W2CrMn (Fm-3m)

This crystal was built from Nb2CrMn (Fm-3m) by replacing Nb by W.

Method
Structure relaxed by r2SCAN in our DFT code. Relaxed separately: the hybrid HSE06 (our DFT code), PBEsol (our DFT code) and the machine-learned potential SevenNet-l3i5.

Computing times, on virtual CPUs of a shared AMD EPYC server
Method | k-points | One run
r2SCAN (our DFT code) | 11×11×11 | 20 s on 1 CPU
r2SCAN (VASP) | 11×11×11 | not given
PBEsol (our DFT code) | 11×11×11 | 15 s on 1 CPU
r2SCAN+SOC (VASP) | 11×11×11 | not given
SCAN (VASP) | 11×11×11 | not given
SCAN+rVV10 (VASP) | 11×11×11 | not given
HSE06 (our DFT code) | 9×9×9 | 27 s on 4 CPUs
RPA@PBEsol (VASP) | n/a | not given
SevenNet-l3i5 | n/a | under 1 s on 1 CPU
One run is the wall time to compute the 4-atom cell from scratch, at fixed geometry with those k-points, plus any analysis of its bands, orbitals and charges, which differs between methods. The RPA's time for a cell covers about twenty starts of its program, on the primitive cell and several k-meshes, which count as one run.

The properties listed below are for a state with no moment on Cr or Mn. The formation energy's elemental references include antiferromagnetic fcc Mn. The Fermi velocity is from interpolated bands, which at times puts it 10 to 20% too low. HSE06 tends to make a metal's bands too wide and its moments too large, so a GGA is often nearer to measurement. The density of states is a broadened average over interpolated bands, and can be 20% or more from the value at the Fermi level itself. A review of the runs doubts the volume per atom, density of states, mean Fermi velocity, bulk modulus, shear modulus, formation energy and highest phonon at Γ from HSE06 (our DFT code), as a missing or small moment may come from starting with too little spin, or none.

Structure
data_W2CrMn
_symmetry_space_group_name_H-M 'Fm-3m'
_symmetry_Int_Tables_number 225
_cell_length_a 5.988
_cell_length_b 5.988
_cell_length_c 5.988
_cell_angle_alpha 90
_cell_angle_beta 90
_cell_angle_gamma 90
loop_
_atom_site_label
_atom_site_fract_x
_atom_site_fract_y
_atom_site_fract_z
Cr1 0 0 0
Mn1 0 0 0.5
W1 0.25 0.25 0.25

Properties
Property | r2SCAN | HSE06 | PBEsol | SevenNet-l3i5
Formation energy (eV/atom) | 0.218 | 0.695 | 0.063 | −0.011
Volume per atom (Å³) | 13.42 | 13.34 | 13.23 | 13.28
Bulk modulus (GPa) | 305 | 313 | 309 | 262
Density of states at E_F (states/eV per atom) | 0.70 | 0.44 | 0.84 | n/a
Shear modulus (GPa) | 133 | 160 | 128 | 74
Debye temperature from elasticity (K) | 421 | 460 | 413 | 316
Highest phonon at Γ (cm⁻¹) | n/a | 337 | 294 | 235
Mean Fermi velocity (10⁵ m/s) | 3.6 | 4.6 | 3.2 | n/a

It has no band gap in r2SCAN, and the states at the Fermi level are mainly W d and Mn d. It has none in HSE06 either.

Stability
At 0 K, PBEsol finds no imaginary vibration at the zone centre. In r2SCAN it is unstable against its elements. The RPA's numerical error is about 5 meV per atom in a crystal with a clear gap and 15 in one without (40 in a magnetic metal), or at times three times that, so it doesn't resolve smaller differences. Its formation energies count from magnetic elements whose own energies can be 0.1 to 0.2 eV per atom off. In RPA@PBEsol (VASP), at the r2SCAN geometry and so with some strain energy, this crystal's formation energy from the elements is 0.113 eV/atom.